V3Cr2N5 (C2/m)

V3Cr2N5 was modelled from Ti3Cr2N5 (C2/m; itself made from TiN by substitution) by replacing Ti by V.

We optimised the atoms and lattice with plane-wave PBEsol, keeping the symmetry. For comparison we relaxed it with the machine-learned potential PET-OMat-S.

Computing times, on virtual CPUs of a shared Intel Xeon (Granite Rapids) server
Method | k-points | One run
PBEsol | 10×10×10 | 2.1 min on 8 CPUs
PET-OMat-S | n/a | under 1 s on 1 CPU
One run is the wall time to compute the 10-atom cell from scratch, at fixed geometry with those k-points, plus any analysis of its bands, orbitals and charges, which differs between methods.

A machine-learned potential finds that this structure, once disturbed, distorts and gains at least 25 meV per atom. Bulk V3Cr2N5 was computed with parallel spins. At its relaxed geometry under PBEsol, the lower of two antiparallel starts ends within 15 meV per magnetic atom, so the true order is left open.

Property | Method and value
Formation energy (eV/atom) | PET-OMat-S gives −0.800
Volume per atom (Å³) | PET-OMat-S gives 8.76
Bulk modulus (GPa) | PET-OMat-S gives 263

r2SCAN in a DFT program has no result, as it didn't converge within the allowed steps. The hybrid HSEsol in a DFT program has no result, as its electronic state failed the program's own checks.

At 0 K, PET-OMat-S finds it unstable, with imaginary vibration at the zone centre (down to 79i cm⁻¹).

The crystal is monoclinic (C2/m). Its primitive cell in extended XYZ format, in Å:
10
Lattice="0 -2.8869 0 -4.7585 1.4435 -0.034 -1.3407 1.4435 -6.1562" pbc="T T T"
N -2.168 -1.443 -1.2
N 0 0 0
N -3.931 1.443 -4.991
N -1.732 0 -3.643
N -4.367 0 -2.547
V -0.781 0 -1.737
V -5.318 0 -4.453
V -3.05 1.443 -3.095
Cr -3.447 0 -0.76
Cr -2.652 0 -5.43